Computed properties of NbAl3CN3 (P3m1)

NbAl3CN3 was built from NbMo3CN3 (P3m1; itself made from MoN by substitution) by replacing Mo by Al.

r2SCAN: meta-GGA DFT (VASP), gave the structure
PET-OMat-S: machine-learned potential, relaxed for itself

Computing times, on virtual CPUs of a shared Intel Xeon server
Method | k-points | One run
r2SCAN (VASP) | 14×14×3 | not given
TPSS (VASP) | 14×14×3 | not given
OFR2 (VASP) | 14×14×3 | not given
HSE06 (VASP) | 14×14×4 | not given
RPA@PBEsol (VASP) | n/a | not given
PET-OMat-S | n/a | under 1 s on 1 CPU
PBEsol+DMFT (w2dynamics) | 18×18×4 | 12 min on 8 CPUs
One run is the wall time to compute the 8-atom cell from scratch, at fixed geometry with those k-points, plus any analysis of its bands, orbitals and charges, which differs between methods. HSE06 (VASP) takes its exact exchange from every second k-point along each axis. The RPA's time for a cell covers about twenty starts of its program, on the primitive cell and several k-meshes, which count as one run. DMFT's k-points and times are for primitive cells, which can have fewer atoms, and one run covers its bands and all the iterations of its loop.

A machine-learned potential finds that this structure, once disturbed, distorts and gains at least 151 meV per atom. The formation energy's elemental references include diamond-cubic C. The density of states is a broadened average over interpolated bands, and can be 20% or more from the value at the Fermi level itself.

The crystal is trigonal (P3m1). Its primitive cell in POSCAR format:
NbAl3CN3
1.0
-1.4557 2.5213 0
-1.4557 -2.5213 0
0 0 10.2793
C N Nb Al
1 3 1 3
Direct
0.3333 0.6667 0.1158
0.3333 0.6667 0.3945
0.6667 0.3333 0.6235
0.6667 0.3333 0.8735
0 0 0.2471
0 0 0.7484
0 0 0.5065
0 0 0.9907

Property | r2SCAN | PET-OMat-S
Formation energy (eV/atom) | −0.854 | −0.688
Volume per atom (Å³) | 9.43 | 9.62
Density of states at E_F (states/eV per atom) | 0.24 | n/a

It has no band gap in r2SCAN, and the states at the Fermi level are mainly Nb d. It has none in HSE06 either. Dynamical mean-field theory (PBEsol+DMFT in w2dynamics; U = 3.1 eV and J = 0.48 eV on Nb d; a static U of 6 eV on N p) describes the paramagnet at 600 K. Such results depend on U and J, and some true Mott insulators stay metals. The paramagnet is a Fermi liquid. It has a mass enhancement of 1.1 and no large unscreened d moment.

At 0 K, PET-OMat-S finds it unstable against strain. The RPA's numerical error is about 5 meV per atom in a crystal with a clear gap and 15 in one without, or at times three times that, so it doesn't resolve smaller differences. In RPA@PBEsol (VASP), at the r2SCAN geometry and so with some strain energy, this crystal's formation energy from the elements is −0.741 eV/atom.